Trigonal Sn4Pb from first principles

This crystal was derived from In4Bi (P-3m1) by replacing Bi by Pb, then replacing In by Sn.

The geometry is from PBEsol (VASP, 450 eV cutoff) under symmetry constraints. Values from the machine-learned potential MACE-MPA-0, r2SCAN (VASP) and r2SCAN-L (VASP) follow a separate relaxation.

Computing times, on virtual CPUs of a shared Intel Xeon server
Method | k-points | One run
PBEsol (VASP) | 12×12×3 | 74 s on 1 CPU
r2SCAN (VASP) | 12×12×3 | 3.6 min on 1 CPU
r2SCAN-L (VASP) | 12×12×3 | 4.1 min on 6 CPUs
HSE06 (VASP) | 12×12×4 | 32 min on 16 CPUs
MACE-MPA-0 | n/a | under 1 s on 1 CPU
One run is the wall time to compute the 5-atom cell from scratch, at fixed geometry with those k-points, plus any analysis of its bands, orbitals and charges, which differs between methods. HSE06 (VASP) takes its exact exchange from every second k-point along each axis.

PBEsol: This metal's shear constants change too much with the k-mesh or smearing to give. r2SCAN-L is an orbital-free form of r2SCAN, which takes the density's Laplacian in place of the kinetic energy density. The density of states is a broadened average over interpolated bands, and can be 20% or more from the value at the Fermi level itself.

Property | PBEsol | MACE-MPA-0 | r2SCAN | r2SCAN-L
Formation energy (eV/atom) | −0.003 | 0.049 | 0.194 | 0.169
Volume per atom (Å³) | 27.17 | 28.48 | 28.14 | 28.53
Bulk modulus (GPa) | 53 | 43 | n/a | n/a
Density of states at E_F (states/eV per atom) | 0.52 | n/a | 0.50 | 0.54
Highest phonon at Γ (cm⁻¹) | 102 | 87 | 90 | n/a

It has no band gap in PBEsol, and the states at the Fermi level are mainly Sn p. It has none in HSE06 either.

At 0 K, PBEsol finds no imaginary vibration at the zone centre.

data_Sn4Pb
_symmetry_space_group_name_H-M 'P-3m1'
_symmetry_Int_Tables_number 164
_cell_length_a 3.403
_cell_length_b 3.403
_cell_length_c 13.545
_cell_angle_alpha 90
_cell_angle_beta 90
_cell_angle_gamma 120
loop_
_atom_site_label
_atom_site_fract_x
_atom_site_fract_y
_atom_site_fract_z
Sn1 0.3333 0.6667 0.2075
Sn2 0.6667 0.3333 0.4004
Pb1 0 0 0